Relaxed structures: CsRbHgTe

In CsRbHgTe, every Cs atom was replaced by Li, K or Tl. Each began in the structure of CsRbHgTe, and the atoms and the lattice relaxed within its symmetry.

CsRbHgTe (F-43m), relaxed in WC (Quantum ESPRESSO):
{"group": "F-43m", "cell": {"a": 8.64}, "sites": [["Cs", "4a", 0, 0, 0], ["Hg", "4c", 0.25, 0.25, 0.25], ["Rb", "4b", 0, 0, 0.5], ["Te", "4d", 0.25, 0.25, 0.75]]}

CsRbHgTe (F-43m), relaxed in SCAN (GPAW):
{"group": "F-43m", "cell": {"a": 8.793}, "sites": [["Cs", "4a", 0, 0, 0], ["Hg", "4c", 0.25, 0.25, 0.25], ["Rb", "4b", 0, 0, 0.5], ["Te", "4d", 0.25, 0.25, 0.75]]}

LiRbHgTe (F-43m), unstable to distortion according to a learned potential, relaxed in PBEsol (VASP):
{"group": "F-43m", "cell": {"a": 7.869}, "sites": [["Hg", "4c", 0.25, 0.25, 0.25], ["Li", "4a", 0, 0, 0], ["Rb", "4b", 0, 0, 0.5], ["Te", "4d", 0.25, 0.25, 0.75]]}

LiRbHgTe (F-43m), unstable to distortion according to a learned potential, relaxed in r2SCAN (VASP):
{"group": "F-43m", "cell": {"a": 8.025}, "sites": [["Hg", "4c", 0.25, 0.25, 0.25], ["Li", "4a", 0, 0, 0], ["Rb", "4b", 0, 0, 0.5], ["Te", "4d", 0.25, 0.25, 0.75]]}

LiRbHgTe (F-43m), unstable to distortion according to a learned potential, relaxed in WC (Quantum ESPRESSO):
{"group": "F-43m", "cell": {"a": 7.866}, "sites": [["Hg", "4c", 0.25, 0.25, 0.25], ["Li", "4a", 0, 0, 0], ["Rb", "4b", 0, 0, 0.5], ["Te", "4d", 0.25, 0.25, 0.75]]}

LiRbHgTe (F-43m), unstable to distortion according to a learned potential, relaxed in SCAN (GPAW):
{"group": "F-43m", "cell": {"a": 8.007}, "sites": [["Hg", "4c", 0.25, 0.25, 0.25], ["Li", "4a", 0, 0, 0], ["Rb", "4b", 0, 0, 0.5], ["Te", "4d", 0.25, 0.25, 0.75]]}

KRbHgTe (F-43m), relaxed in PBEsol (VASP):
{"group": "F-43m", "cell": {"a": 8.335}, "sites": [["Hg", "4c", 0.25, 0.25, 0.25], ["K", "4a", 0, 0, 0], ["Rb", "4b", 0, 0, 0.5], ["Te", "4d", 0.25, 0.25, 0.75]]}

KRbHgTe (F-43m), relaxed in WC (Quantum ESPRESSO):
{"group": "F-43m", "cell": {"a": 8.324}, "sites": [["Hg", "4c", 0.25, 0.25, 0.25], ["K", "4a", 0, 0, 0], ["Rb", "4b", 0, 0, 0.5], ["Te", "4d", 0.25, 0.25, 0.75]]}

KRbHgTe (F-43m), relaxed in SCAN (GPAW):
{"group": "F-43m", "cell": {"a": 8.427}, "sites": [["Hg", "4c", 0.25, 0.25, 0.25], ["K", "4a", 0, 0, 0], ["Rb", "4b", 0, 0, 0.5], ["Te", "4d", 0.25, 0.25, 0.75]]}

TlRbHgTe (F-43m), unstable to distortion according to a learned potential, relaxed in PBEsol (VASP):
{"group": "F-43m", "cell": {"a": 8.14}, "sites": [["Hg", "4c", 0.25, 0.25, 0.25], ["Rb", "4b", 0, 0, 0.5], ["Te", "4d", 0.25, 0.25, 0.75], ["Tl", "4a", 0, 0, 0]]}

TlRbHgTe (F-43m), unstable to distortion according to a learned potential, relaxed in r2SCAN (VASP):
{"group": "F-43m", "cell": {"a": 8.326}, "sites": [["Hg", "4c", 0.25, 0.25, 0.25], ["Rb", "4b", 0, 0, 0.5], ["Te", "4d", 0.25, 0.25, 0.75], ["Tl", "4a", 0, 0, 0]]}

TlRbHgTe (F-43m), unstable to distortion according to a learned potential, relaxed in WC (Quantum ESPRESSO):
{"group": "F-43m", "cell": {"a": 8.125}, "sites": [["Hg", "4c", 0.25, 0.25, 0.25], ["Rb", "4b", 0, 0, 0.5], ["Te", "4d", 0.25, 0.25, 0.75], ["Tl", "4a", 0, 0, 0]]}

TlRbHgTe (F-43m), unstable to distortion according to a learned potential, relaxed in SCAN (GPAW):
{"group": "F-43m", "cell": {"a": 8.285}, "sites": [["Hg", "4c", 0.25, 0.25, 0.25], ["Rb", "4b", 0, 0, 0.5], ["Te", "4d", 0.25, 0.25, 0.75], ["Tl", "4a", 0, 0, 0]]}
